Relaxed structures: Al2NP

The amount of S in Al2NP was varied, by putting it in place of one P atom in cells of 28 and 16 atoms. In each cell the atoms and the lattice relaxed.

S substituting for P in Al2NP (R3m), 14.3% S, relaxed in PBE+D3(BJ) (VASP):
{"group": "R3", "cell": {"a": 9.057, "c": 17.366}, "sites": [["Al", "3a", 0, 0, 0.4776], ["Al", "3a", 0, 0, 0.9466], ["Al", "9b", 0.0465, 0.2373, 0.6158], ["Al", "9b", 0.0478, 0.2416, 0.1443], ["Al", "9b", 0.143, 0.7149, 0.9492], ["Al", "9b", 0.1459, 0.7186, 0.4783], ["N", "3a", 0, 0, 0.5869], ["N", "9b", 0.0477, 0.2356, 0.2528], ["N", "9b", 0.1455, 0.7145, 0.588], ["P", "9b", 0.0524, 0.2397, 0.7497], ["P", "9b", 0.1419, 0.7148, 0.0831], ["S", "3a", 0, 0, 0.0838]]}

S substituting for P in Al2NP (R3m), 25% S, relaxed in PBE+D3(BJ) (VASP):
{"group": "R3m", "cell": {"a": 6.829, "c": 17.406}, "sites": [["Al", "3a", 0, 0, 0.0054], ["Al", "3a", 0, 0, 0.5386], ["Al", "9b", 0.0088, 0.5044, 0.5372], ["Al", "9b", 0.1677, 0.3355, 0.3408], ["N", "3a", 0, 0, 0.6468], ["N", "9b", 0.0007, 0.5003, 0.646], ["P", "9b", 0.004, 0.502, 0.1412], ["S", "3a", 0, 0, 0.1434]]}
